Relaxed structures: ZrO2

Films of ZrO2 were cut with (001) or (100) faces. Each has the bulk's composition, and bare surfaces. The in-plane lattice was held at the bulk's, and all atoms relaxed.

The (001) surface of ZrO2 (P42/mnm), 8.1 Å film, relaxed in r2SCAN (VASP):
15
Lattice="4.87 0 0 0 4.87 0 0 0 19.4804" pbc="T T F"
O 3.849 1.021 6.513
O 1.021 3.849 6.513
Zr 2.435 2.435 6.673
Zr 0 0 7.972
O 1.493 1.493 8.112
O 3.377 3.377 8.112
O 3.918 0.952 9.74
Zr 2.435 2.435 9.74
O 0.952 3.918 9.74
O 1.493 1.493 11.368
O 3.377 3.377 11.368
Zr 0 0 11.508
Zr 2.435 2.435 12.808
O 3.849 1.021 12.967
O 1.021 3.849 12.967

The (001) surface of ZrO2 (P42/mnm), 8.1 Å film, relaxed in PBE (SIESTA):
15
Lattice="4.8978 0 0 0 4.8978 0 0 0 19.4804" pbc="T T F"
O 3.87 1.028 6.493
O 1.028 3.87 6.493
Zr 2.449 2.449 6.665
Zr 0 0 7.956
O 1.501 1.501 8.107
O 3.397 3.397 8.107
O 3.941 0.957 9.74
Zr 2.449 2.449 9.74
O 0.957 3.941 9.74
O 1.501 1.501 11.374
O 3.397 3.397 11.374
Zr 0 0 11.524
Zr 2.449 2.449 12.816
O 3.87 1.028 12.988
O 1.028 3.87 12.988

The (100) surface of ZrO2 (P42/mnm), 9.7 Å film, relaxed in r2SCAN (VASP):
12
Lattice="4.87 0 0 0 3.2599 0 0 0 22.1629" pbc="T T F"
O 3.179 1.63 6.443
Zr 2.608 0 7.434
O 1.38 1.63 8.288
O 3.911 0 8.943
Zr 0.108 1.63 9.855
O 0.988 0 10.797
O 3.423 1.63 11.366
Zr 2.543 0 12.308
O 1.476 1.63 13.22
O 3.815 0 13.875
Zr 0.173 1.63 14.729
O 0.744 0 15.72

The (100) surface of ZrO2 (P42/mnm), 9.7 Å film, relaxed in PBEsol (Quantum ESPRESSO):
12
Lattice="4.8524 0 0 0 3.2404 0 0 0 22.1629" pbc="T T F"
O 3.166 1.62 6.461
Zr 2.599 0 7.455
O 1.368 1.62 8.291
O 3.895 0 8.959
Zr 0.112 1.62 9.86
O 0.99 0 10.796
O 3.416 1.62 11.367
Zr 2.538 0 12.303
O 1.469 1.62 13.204
O 3.794 0 13.872
Zr 0.173 1.62 14.708
O 0.74 0 15.702

The (100) surface of ZrO2 (P42/mnm), 9.7 Å film, relaxed in PBE (SIESTA):
12
Lattice="4.8978 0 0 0 3.2759 0 0 0 22.1629" pbc="T T F"
O 3.19 1.638 6.413
Zr 2.627 0 7.417
O 1.383 1.638 8.268
O 3.936 0 8.932
Zr 0.118 1.638 9.847
O 0.989 0 10.797
O 3.438 1.638 11.366
Zr 2.567 0 12.316
O 1.487 1.638 13.231
O 3.832 0 13.895
Zr 0.178 1.638 14.746
O 0.742 0 15.75
